Computed properties of HfVTi2Si8 (Cm)

HfVTi2Si8 was modelled from HfTiSi4 (C2/m; itself made from TiSi2 by substitution) by replacing 50% of the Hf by V in an ordered pattern.

We optimised the atoms and lattice with plane-wave PBEsol, keeping the symmetry. For comparison we relaxed it with the machine-learned potential PET-MAD-S 1.6 and r2SCAN.

Computing times, on virtual CPUs of a shared Intel Xeon (Granite Rapids) server
Method | k-points | One run
PBEsol | 9×5×9 | 3.9 min on 2 CPUs
r2SCAN | 9×5×9 | 3.5 min on 2 CPUs
PET-MAD-S 1.6 | n/a | under 1 s on 1 CPU
One run is the wall time to compute the 12-atom cell from scratch, at fixed geometry with those k-points, plus any analysis of its bands, orbitals and charges, which differs between methods.

The density of states is a broadened average over interpolated bands, and can be 20% or more from the value at the Fermi level itself.

The crystal is monoclinic, Cm (No. 8), with a = 15.221 Å, b = 3.528 Å, c = 7.138 Å, β = 118.0°. Its sites are Si 2a (0.4463, 0, 0.563), 2a (0.5663, 0, 0.437), 2a (0.7463, 0, 0.875), 2a (0.2477, 0, 0.124), 2a (0.4442, 0, 0.077), 2a (0.5636, 0, 0.943), 2a (0.7457, 0, 0.367), 2a (0.2426, 0, 0.616); Ti 2a (0.1009, 0, 0.727), 2a (0.8949, 0, 0.270); V 2a (0.1047, 0, 0.228); Hf 2a (0.8968, 0, 0.772).

Property | Method and value
Formation energy (eV/atom) | PBEsol gives −0.580, PET-MAD-S 1.6 gives −0.476, r2SCAN gives −0.462
Volume per atom (Å³) | PBEsol gives 14.11, PET-MAD-S 1.6 gives 14.27, r2SCAN gives 14.35
Bulk modulus (GPa) | PET-MAD-S 1.6 gives 135
Density of states within 0.4 eV of E_F (states/eV per atom) | PBEsol gives 0.39, r2SCAN gives 0.35

It has no band gap in PBEsol, and the states at the Fermi level are mainly V d and Ti d.

At 0 K, PET-MAD-S 1.6 finds no imaginary vibration in a supercell of 24 atoms. Its PBEsol energy of mixing from HfTiSi4 and VTiSi4 in the C2/m structure is +9 meV/atom.